AgMnTiO4 (Pnma)

The starting structure is that of NaMnVO4 (Pnma), with Na replaced by Ag, and V replaced by Ti.

Method
VASP relaxed the atoms and the lattice in PBE+U, with PBE PAW potentials (O, Ti_pv, Mn_pv, Ag), a 520 eV cutoff, Gaussian smearing of 0.05 eV, U = 3.9 eV on Mn d and 3×4×4 k-points along the computed cell's own vectors. r2SCAN was run once at that geometry, with no U, from the same starting spins. The spins are collinear and spin–orbit coupling is left out, so no moment has an orbital part. An atom's moment is the part within a sphere round it, so the atoms' moments needn't add up to the cell's. In a test, such moments on V to Ni lay typically 0.2 to 0.4 μB from measured ordered moments. In a test, a search of spin orders like the one below ended with antiparallel spins for three in four known antiferromagnets, and with parallel ones for seven in eight ferromagnets.

Computing times, on virtual CPUs of a shared server
Method | k-points | Work | Runs | Total CPU time
PBE+U (VASP) | 3×4×4 | 1 cell of 28 atoms, relaxed | 4 | 2.9 h
r2SCAN (VASP) | 3×4×4 | 1 cell of 28 atoms, fixed geometry | 1 | 84 min
A total includes any relaxation, mostly from another method's geometry, and further runs for band edges, spin states, other properties or references, whose cells and meshes can differ.

The PBE+U formation energy is against the pure elements, each relaxed by the same method but with no U on Mn. It includes the fitted corrections of Wang et al. (2021) that the Materials Project uses: −0.687 eV for each O and −1.668 eV for each Mn. In a test on known compounds, such values lay typically 0.05 eV per atom from measured enthalpies, and over 0.18 in one case of ten. It doesn't show whether the crystal is stable against other compounds.

Structure
The crystal is orthorhombic (Pnma). Its 28-atom cell in extended XYZ format, in Å:
28
Lattice="9.657 0 0 0 6.6662 0 0 0 5.4158" pbc="T T T"
O 3.702 1.667 4.973
O 8.53 1.667 3.151
O 5.955 5 0.443
O 1.127 5 2.265
O 1.134 1.667 1.517
O 5.962 1.667 1.191
O 8.523 5 3.899
O 3.695 5 4.225
O 1.117 3.055 4.247
O 5.945 0.278 3.876
O 8.54 6.388 1.169
O 3.712 3.611 1.539
O 8.54 3.611 1.169
O 3.712 6.388 1.539
O 1.117 0.278 4.247
O 5.945 3.055 3.876
Ti 1.77 1.667 5.231
Ti 6.598 1.667 2.893
Ti 7.887 5 0.185
Ti 3.059 5 2.523
Mn 0 3.333 2.708
Mn 4.828 3.333 0
Mn 4.828 0 0
Mn 0 0 2.708
Ag 1.476 5 5.374
Ag 6.305 5 2.75
Ag 8.181 1.667 0.042
Ag 3.352 1.667 2.666

Spin moments in μB, in the same order of atoms:
PBE+U: −0.06 −0.06 −0.06 −0.06 0.03 0.03 0.03 0.03 −0.04 −0.04 −0.04 −0.04 −0.04 −0.04 −0.04 −0.04 0.07 0.07 0.07 0.07 3.93 3.93 3.93 3.93 −0.02 −0.02 −0.02 −0.02
r2SCAN: −0.03 −0.03 −0.03 −0.03 0.06 0.06 0.06 0.06 −0.02 −0.02 −0.02 −0.02 −0.02 −0.02 −0.02 −0.02 0.08 0.08 0.08 0.08 3.79 3.79 3.79 3.79 −0.01 −0.01 −0.01 −0.01

Results
Net spin moment of the 28-atom cell: PBE+U gives 16.00 μB, r2SCAN gives 16.00 μB
Formation energy: PBE+U gives −2.205 eV/atom
Volume: PBE+U gives 12.45 Å³ per atom

In PBE+U the state given has parallel spins, and a gap at the computed k-points. Its spins started with sizes of 0.6 μB on Ti and 5 μB on Mn. The crystal was first relaxed from a start with parallel spins, and two other patterns of signs were then tried at that geometry. The first state is the one given. The nearest other had antiparallel spins that cancel, and lay 2 meV per atom of Mn above it. So small a difference leaves the true order open. The relaxation kept the symmetry of the atoms and their starting spins. Any distortions of under 0.02 Å were then averaged out.